Relaxed structures: TlCl

The crystal structure of TlCl was changed from CsCl type to rocksalt or Cmcm. The composition was held, and the atoms and the lattice relaxed within each structure's symmetry.

TlCl (Pm-3m), unstable to distortion according to a learned potential, relaxed in SCAN (VASP):
{"group": "Pm-3m", "cell": {"a": 3.82}, "sites": [["Cl", "1b", 0.5, 0.5, 0.5], ["Tl", "1a", 0, 0, 0]]}

TlCl (Fm-3m), relaxed in SCAN (VASP):
{"group": "Fm-3m", "cell": {"a": 6.393}, "sites": [["Cl", "4b", 0, 0, 0.5], ["Tl", "4a", 0, 0, 0]]}

TlCl (Cmcm), unstable to distortion according to a learned potential, relaxed in PBE (GPAW):
{"group": "Cmcm", "cell": {"a": 4.397, "b": 12.75, "c": 4.706}, "sites": [["Cl", "4c", 0, 0.1444, 0.25], ["Tl", "4c", 0, 0.379, 0.25]]}

TlCl (Cmcm), unstable to distortion according to a learned potential, relaxed in SCAN (VASP):
{"group": "Cmcm", "cell": {"a": 4.229, "b": 12.16, "c": 4.719}, "sites": [["Cl", "4c", 0, 0.1436, 0.25], ["Tl", "4c", 0, 0.3857, 0.25]]}
